Relaxed structures: NaBrF2

In NaBrF2, one Br atom in 8 was replaced by Cl, Te or I. All runs used one cell of 32 atoms, in which the atoms and the lattice relaxed.

NaBrF2 (P63/mmc), relaxed in r2SCAN (VASP):
{"group": "P6_3/mmc", "cell": {"a": 3.738, "c": 11.811}, "sites": [["Br", "2c", "1/3", "2/3", 0.25], ["F", "4f", "1/3", "2/3", 0.0811], ["Na", "2a", 0, 0, 0]]}

NaBrF2 (P63/mmc), relaxed in PBEsol (VASP):
{"group": "P6_3/mmc", "cell": {"a": 3.767, "c": 11.836}, "sites": [["Br", "2c", "1/3", "2/3", 0.25], ["F", "4f", "1/3", "2/3", 0.0818], ["Na", "2a", 0, 0, 0]]}

Cl substituting for Br in NaBrF2 (P63/mmc), 1 in 8, relaxed in r2SCAN (VASP):
{"group": "P-6m2", "cell": {"a": 7.458, "c": 11.754}, "sites": [["Br", "1f", "2/3", "1/3", 0.5], ["Br", "3j", 0.0009, 0.5005, 0], ["Br", "3k", 0.1657, 0.3314, 0.5], ["Cl", "1a", 0, 0, 0], ["F", "2g", 0, 0, 0.1606], ["F", "2i", "2/3", "1/3", 0.3303], ["F", "6n", 0.0011, 0.5005, 0.1695], ["F", "6n", 0.1652, 0.3304, 0.3303], ["Na", "2h", "1/3", "2/3", 0.2517], ["Na", "6n", 0.3333, 0.1667, 0.2476]]}

Cl substituting for Br in NaBrF2 (P63/mmc), 1 in 8, relaxed in PBEsol (VASP):
{"group": "P-6m2", "cell": {"a": 7.518, "c": 11.785}, "sites": [["Br", "1f", "2/3", "1/3", 0.5], ["Br", "3j", 0.001, 0.5005, 0], ["Br", "3k", 0.1656, 0.3313, 0.5], ["Cl", "1a", 0, 0, 0], ["F", "2g", 0, 0, 0.1599], ["F", "2i", "2/3", "1/3", 0.3311], ["F", "6n", 0.0011, 0.5005, 0.1688], ["F", "6n", 0.1653, 0.3306, 0.3311], ["Na", "2h", "1/3", "2/3", 0.2516], ["Na", "6n", 0.3328, 0.1664, 0.2475]]}

Cl substituting for Br in NaBrF2 (P63/mmc), 1 in 8, relaxed in LDA (SIESTA):
{"group": "P-6m2", "cell": {"a": 7.279, "c": 11.61}, "sites": [["Br", "1f", "2/3", "1/3", 0.5], ["Br", "3j", 0.0012, 0.5006, 0], ["Br", "3k", 0.1656, 0.3311, 0.5], ["Cl", "1a", 0, 0, 0], ["F", "2g", 0, 0, 0.163], ["F", "2i", "2/3", "1/3", 0.3279], ["F", "6n", 0.0014, 0.5007, 0.1718], ["F", "6n", 0.1651, 0.3303, 0.328], ["Na", "2h", "1/3", "2/3", 0.2521], ["Na", "6n", 0.3325, 0.1662, 0.2473]]}

Te substituting for Br in NaBrF2 (P63/mmc), 1 in 8, spin-polarized, relaxed in r2SCAN (VASP):
{"group": "P-6m2", "cell": {"a": 7.466, "c": 11.926}, "sites": [["Br", "1f", "2/3", "1/3", 0.5], ["Br", "3j", 0.5007, 0.0015, 0], ["Br", "3k", 0.1687, 0.3374, 0.5], ["F", "2g", 0, 0, 0.1807], ["F", "2i", "2/3", "1/3", 0.3326], ["F", "6n", 0.1697, 0.3394, 0.3328], ["F", "6n", 0.5008, 0.0015, 0.1672], ["Na", "2h", "1/3", "2/3", 0.249], ["Na", "6n", 0.3324, 0.1662, 0.2544], ["Te", "1a", 0, 0, 0]]}

Te substituting for Br in NaBrF2 (P63/mmc), 1 in 8, spin-polarized, relaxed in PBEsol (VASP):
{"group": "P-6m2", "cell": {"a": 7.487, "c": 11.99}, "sites": [["Br", "1f", "2/3", "1/3", 0.5], ["Br", "3j", 0.5006, 0.0013, 0], ["Br", "3k", 0.1689, 0.3377, 0.5], ["F", "2g", 0, 0, 0.1797], ["F", "2i", "2/3", "1/3", 0.3338], ["F", "6n", 0.1697, 0.3393, 0.334], ["F", "6n", 0.5007, 0.0013, 0.1659], ["Na", "2h", "1/3", "2/3", 0.2487], ["Na", "6n", 0.3318, 0.1659, 0.2539], ["Te", "1a", 0, 0, 0]]}

Te substituting for Br in NaBrF2 (P63/mmc), 1 in 8, spin-polarized, relaxed in LDA (SIESTA):
{"group": "P-6m2", "cell": {"a": 7.235, "c": 11.868}, "sites": [["Br", "1f", "2/3", "1/3", 0.5], ["Br", "3j", 0.5006, 0.0012, 0], ["Br", "3k", 0.1686, 0.3373, 0.5], ["F", "2g", 0, 0, 0.1826], ["F", "2i", "2/3", "1/3", 0.331], ["F", "6n", 0.1697, 0.3394, 0.3313], ["F", "6n", 0.5008, 0.0016, 0.1685], ["Na", "2h", "1/3", "2/3", 0.2485], ["Na", "6n", 0.3322, 0.1661, 0.2556], ["Te", "1a", 0, 0, 0]]}

I substituting for Br in NaBrF2 (P63/mmc), 1 in 8, relaxed in r2SCAN (VASP):
{"group": "P-6m2", "cell": {"a": 7.538, "c": 11.834}, "sites": [["Br", "1f", "2/3", "1/3", 0.5], ["Br", "3j", 0.5008, 0.0016, 0], ["Br", "3k", 0.1683, 0.3365, 0.5], ["F", "2g", 0, 0, 0.1795], ["F", "2i", "2/3", "1/3", 0.3316], ["F", "6n", 0.1688, 0.3376, 0.3315], ["F", "6n", 0.5009, 0.0017, 0.1688], ["I", "1a", 0, 0, 0], ["Na", "2h", "1/3", "2/3", 0.2472], ["Na", "6n", 0.3342, 0.1671, 0.2541]]}

I substituting for Br in NaBrF2 (P63/mmc), 1 in 8, relaxed in PBEsol (VASP):
{"group": "P-6m2", "cell": {"a": 7.585, "c": 11.875}, "sites": [["Br", "1f", "2/3", "1/3", 0.5], ["Br", "3j", 0.5007, 0.0014, 0], ["Br", "3k", 0.1682, 0.3365, 0.5], ["F", "2g", 0, 0, 0.1786], ["F", "2i", "2/3", "1/3", 0.3324], ["F", "6n", 0.1687, 0.3373, 0.3324], ["F", "6n", 0.5007, 0.0015, 0.1679], ["I", "1a", 0, 0, 0], ["Na", "2h", "1/3", "2/3", 0.2477], ["Na", "6n", 0.3344, 0.1672, 0.2534]]}

I substituting for Br in NaBrF2 (P63/mmc), 1 in 8, relaxed in LDA (SIESTA):
{"group": "P-6m2", "cell": {"a": 7.359, "c": 11.679}, "sites": [["Br", "1f", "2/3", "1/3", 0.5], ["Br", "3j", 0.5009, 0.0018, 0], ["Br", "3k", 0.1684, 0.3368, 0.5], ["F", "2g", 0, 0, 0.1831], ["F", "2i", "2/3", "1/3", 0.3291], ["F", "6n", 0.1689, 0.3379, 0.329], ["F", "6n", 0.5009, 0.0019, 0.1713], ["I", "1a", 0, 0, 0], ["Na", "2h", "1/3", "2/3", 0.2468], ["Na", "6n", 0.3343, 0.1672, 0.254]]}
